Relaxed structures: YSc2InN4

A uniaxial stress strained YSc2InN4 along [110]. Positive strain is tensile. The atoms and the rest of the lattice relaxed, so that the only stress is the imposed one.

YSc2InN4 (I-4m2), -1.6% uniaxial strain along [110], relaxed in PBEsol (VASP):
{"group": "F222", "cell": {"a": 6.441, "b": 6.564, "c": 9.281}, "sites": [["In", "4c", 0.25, 0.25, 0.25], ["N", "8g", 0, 0, 0.2585], ["N", "8h", 0.25, 0.25, 0.5126], ["Sc", "4b", 0, 0, 0.5], ["Sc", "4d", 0.25, 0.25, 0.75], ["Y", "4a", 0, 0, 0]]}

YSc2InN4 (I-4m2), -0.8% uniaxial strain along [110], relaxed in PBEsol (VASP):
{"group": "F222", "cell": {"a": 6.493, "b": 6.554, "c": 9.261}, "sites": [["In", "4c", 0.25, 0.25, 0.25], ["N", "8g", 0, 0, 0.2585], ["N", "8h", 0.25, 0.25, 0.5123], ["Sc", "4b", 0, 0, 0.5], ["Sc", "4d", 0.25, 0.25, 0.75], ["Y", "4a", 0, 0, 0]]}

YSc2InN4 (I-4m2), +0.8% uniaxial strain along [110], relaxed in PBEsol (VASP):
{"group": "F222", "cell": {"a": 6.537, "b": 6.598, "c": 9.22}, "sites": [["In", "4d", 0.25, 0.25, 0.75], ["N", "8g", 0, 0, 0.2586], ["N", "8h", 0.25, 0.25, 0.0117], ["Sc", "4b", 0, 0, 0.5], ["Sc", "4c", 0.25, 0.25, 0.25], ["Y", "4a", 0, 0, 0]]}

YSc2InN4 (I-4m2), +1.6% uniaxial strain along [110], relaxed in PBEsol (VASP):
{"group": "F222", "cell": {"a": 6.53, "b": 6.65, "c": 9.199}, "sites": [["In", "4d", 0.25, 0.25, 0.75], ["N", "8g", 0, 0, 0.2586], ["N", "8h", 0.25, 0.25, 0.0114], ["Sc", "4b", 0, 0, 0.5], ["Sc", "4c", 0.25, 0.25, 0.25], ["Y", "4a", 0, 0, 0]]}

YSc2InN4 (I-4m2), +1.6% uniaxial strain along [110], other dimensions held, relaxed in PBEsol (VASP):
{"group": "F222", "cell": {"a": 6.545, "b": 6.65, "c": 9.241}, "sites": [["In", "4d", 0.25, 0.25, 0.75], ["N", "8g", 0, 0, 0.2586], ["N", "8h", 0.25, 0.25, 0.0117], ["Sc", "4b", 0, 0, 0.5], ["Sc", "4c", 0.25, 0.25, 0.25], ["Y", "4a", 0, 0, 0]]}
